PbFe2HfO6 (Amm2)

The starting structure is that of BiFeO3 (R3m), with Bi replaced by equal parts of Pb and Hf in one ordered arrangement.

How was it computed?
Our DFT code relaxed the cell in HSE06, with our DFT code's soft PAW datasets, plane waves to 420 eV, Gaussian smearing of 0.02 eV. A copy was also relaxed with the machine-learned potential SevenNet-0 and PBEsol (our DFT code).

Computing times, on virtual CPUs of a shared Intel Xeon server
Method | k-points | One run
HSE06 (our DFT code) | 6×6×4 | 3.2 min on 8 CPUs
PBEsol (our DFT code) | 6×6×4 | 2.9 min on 1 CPU
r2SCAN (our DFT code) | 6×6×4 | 2.4 min on 4 CPUs
r2SCAN+rVV10 (our DFT code) | 6×6×4 | 1.7 min on 2 CPUs
TPSSh (VASP) | 3×3×2 | not given
SevenNet-0 | n/a | under 1 s on 1 CPU
PBEsol+DMFT (w2dynamics) | 8×8×6 | not given
One run is the wall time to compute the 10-atom cell from scratch, at fixed geometry with those k-points, plus any analysis of its bands, orbitals and charges, which differs between methods. DMFT's k-points and times are for primitive cells, which can have fewer atoms, and one run covers its bands and all the iterations of its loop.

HSE06 often misses the gap of magnetic compounds like this one. Bulk PbFe2HfO6 was computed with parallel spins. At its relaxed geometry under PBEsol, the lower of two antiparallel starts ends about 230 meV per magnetic atom lower, so the moment, gap and stability given are not the ground state's.

Where are the atoms?
The crystal is orthorhombic (Amm2). Its primitive cell in extended XYZ format, in Å:
10
Lattice="4.4507 -2.9421 0.11 4.4507 2.9421 0.11 -0.1693 0 6.853" pbc="T T T"
O 3.469 1.395 3.041
O 3.469 -1.395 3.041
O 1.116 0 1.555
O 3.539 1.395 0.187
O 3.539 -1.395 0.187
O 0.721 0 4.974
Fe -0.027 0 3.182
Fe -0.115 0 6.726
Hf 3.087 0 1.603
Pb 3.145 0 5.033

Hf has 5 O at 1.97 to 2.04 Å; Fe has 4 O at 1.84 to 1.99 Å; Pb has 5 O at 2.42 to 2.45 Å.

What does the calculation predict?
Property | HSE06 | SevenNet-0 | PBEsol
Formation energy (eV/atom) | −2.012 | n/a | −1.714
Bulk modulus (GPa) | n/a | 68 | 62
Shear modulus (GPa) | n/a | 21 | 23

What is known of its stability?
At 0 K, PBEsol finds no imaginary vibration at the zone centre.